Relaxed structures: Nb5Si2P

One point defect at a time was put into Nb5Si2P: P-on-Si antisite; Nb vacancy (4-fold site). The perfect cell has 32 atoms. Its lattice was held, and the atoms relaxed.

Nb5Si2P (Fmmm), relaxed in r2SCAN+D3(BJ):
{"group": "Fmmm", "cell": {"a": 9.2, "b": 9.2, "c": 11.78}, "sites": [["Nb", "8e", 0.25, 0.25, 0], ["Nb", "16m", 0, 0.1661, 0.1503], ["Nb", "16n", 0.1663, 0, 0.3499], ["P", "8f", 0.25, 0.25, 0.25], ["Si", "8g", 0.129, 0, 0], ["Si", "8h", 0, 0.1291, 0.5]]}

A neutral P-on-Si antisite in Nb5Si2P (Fmmm), 32-atom cell, relaxed in r2SCAN:
{"group": "Cmm2", "cell": {"a": 9.244, "b": 11.849, "c": 9.244}, "sites": [["Nb", "4d", 0.2478, 0.5, 0.0008], ["Nb", "4d", 0.2499, 0, 0.4994], ["Nb", "4e", 0, 0.15, 0.0833], ["Nb", "4e", 0, 0.15, 0.4161], ["Nb", "4e", 0, 0.3494, 0.5845], ["Nb", "4e", 0, 0.3512, 0.9172], ["Nb", "8f", 0.1651, 0.351, 0.2494], ["Nb", "8f", 0.1664, 0.1499, 0.7504], ["P", "2b", 0, 0.5, 0.1202], ["P", "4c", 0.25, 0.25, 0.499], ["P", "4c", 0.25, 0.25, 0.9998], ["Si", "2a", 0, 0, 0.6212], ["Si", "2a", 0, 0, 0.8799], ["Si", "2b", 0, 0.5, 0.3813], ["Si", "4d", 0.1287, 0, 0.2498], ["Si", "4d", 0.1293, 0.5, 0.7493]]}

A neutral P-on-Si antisite in Nb5Si2P (Fmmm), 32-atom cell, relaxed in PBEsol:
{"group": "Cmm2", "cell": {"a": 9.182, "b": 11.783, "c": 9.182}, "sites": [["Nb", "4d", 0.2476, 0.5, 0.0009], ["Nb", "4d", 0.2499, 0, 0.4994], ["Nb", "4e", 0, 0.1507, 0.416], ["Nb", "4e", 0, 0.1507, 0.0834], ["Nb", "4e", 0, 0.3487, 0.5845], ["Nb", "4e", 0, 0.3509, 0.9177], ["Nb", "8f", 0.165, 0.3504, 0.249], ["Nb", "8f", 0.1663, 0.1506, 0.7505], ["P", "2b", 0, 0.5, 0.12], ["P", "4c", 0.25, 0.25, 0.499], ["P", "4c", 0.25, 0.25, 0.9997], ["Si", "2a", 0, 0, 0.6207], ["Si", "2a", 0, 0, 0.8806], ["Si", "2b", 0, 0.5, 0.3817], ["Si", "4d", 0.1292, 0, 0.2498], ["Si", "4d", 0.1299, 0.5, 0.7492]]}

A neutral P-on-Si antisite in Nb5Si2P (Fmmm), 32-atom cell, relaxed in r2SCAN+D3(BJ):
{"group": "Cmm2", "cell": {"a": 9.2, "b": 11.78, "c": 9.2}, "sites": [["Nb", "4d", 0.2478, 0.5, 0.0008], ["Nb", "4d", 0.2499, 0, 0.4994], ["Nb", "4e", 0, 0.1501, 0.0833], ["Nb", "4e", 0, 0.1502, 0.416], ["Nb", "4e", 0, 0.3493, 0.5845], ["Nb", "4e", 0, 0.351, 0.9172], ["Nb", "8f", 0.1651, 0.3508, 0.2494], ["Nb", "8f", 0.1663, 0.1501, 0.7504], ["P", "2b", 0, 0.5, 0.1204], ["P", "4c", 0.25, 0.25, 0.4991], ["P", "4c", 0.25, 0.25, 0.9998], ["Si", "2a", 0, 0, 0.6212], ["Si", "2a", 0, 0, 0.8799], ["Si", "2b", 0, 0.5, 0.3811], ["Si", "4d", 0.1287, 0, 0.2498], ["Si", "4d", 0.1293, 0.5, 0.7493]]}

A neutral Nb vacancy (4-fold site) in Nb5Si2P (Fmmm), 32-atom cell, relaxed in r2SCAN:
{"group": "C2/m", "cell": {"a": 9.244, "b": 11.849, "c": 9.244, "beta": 90.0}, "sites": [["Nb", "2b", 0, 0.5, 0], ["Nb", "2c", 0, 0, 0.5], ["Nb", "2d", 0, 0.5, 0.5], ["Nb", "8j", 0.0829, 0.1542, 0.7472], ["Nb", "8j", 0.0843, 0.3536, 0.2487], ["Nb", "8j", 0.2473, 0.1486, 0.4156], ["Nb", "8j", 0.2497, 0.3484, 0.9167], ["P", "4g", 0, 0.255, 0], ["P", "4h", 0, 0.2528, 0.5], ["Si", "4i", 0.1108, 0, 0.2325], ["Si", "4i", 0.1266, 0.5, 0.7504], ["Si", "4i", 0.231, 0, 0.8875], ["Si", "4i", 0.2481, 0, 0.6252]]}

A neutral Nb vacancy (4-fold site) in Nb5Si2P (Fmmm), 32-atom cell, relaxed in PBEsol:
{"group": "C2/m", "cell": {"a": 9.182, "b": 11.783, "c": 9.182, "beta": 90.0}, "sites": [["Nb", "2b", 0, 0.5, 0], ["Nb", "2c", 0, 0, 0.5], ["Nb", "2d", 0, 0.5, 0.5], ["Nb", "8j", "1/12", 0.1553, 0.7471], ["Nb", "8j", 0.0845, 0.3534, 0.2484], ["Nb", "8j", 0.2466, 0.149, 0.4156], ["Nb", "8j", 0.2499, 0.1524, 0.0837], ["P", "4g", 0, 0.2554, 0], ["P", "4h", 0, 0.2538, 0.5], ["Si", "4i", 0.1091, 0, 0.2311], ["Si", "4i", 0.1267, 0.5, 0.7503], ["Si", "4i", 0.2293, 0, 0.8887], ["Si", "4i", 0.2481, 0, 0.6249]]}

A neutral Nb vacancy (4-fold site) in Nb5Si2P (Fmmm), 32-atom cell, relaxed in r2SCAN+D3(BJ):
{"group": "C2/m", "cell": {"a": 9.2, "b": 11.78, "c": 9.2, "beta": 90.0}, "sites": [["Nb", "2b", 0, 0.5, 0], ["Nb", "2c", 0, 0, 0.5], ["Nb", "2d", 0, 0.5, 0.5], ["Nb", "8j", 0.0829, 0.1544, 0.7475], ["Nb", "8j", 0.0844, 0.3536, 0.2486], ["Nb", "8j", 0.2472, 0.1487, 0.4155], ["Nb", "8j", 0.2499, 0.3483, 0.9166], ["P", "4g", 0, 0.2548, 0], ["P", "4h", 0, 0.253, 0.5], ["Si", "4i", 0.1104, 0, 0.2318], ["Si", "4i", 0.1268, 0.5, 0.7504], ["Si", "4i", 0.2302, 0, 0.8878], ["Si", "4i", 0.2481, 0, 0.6254]]}
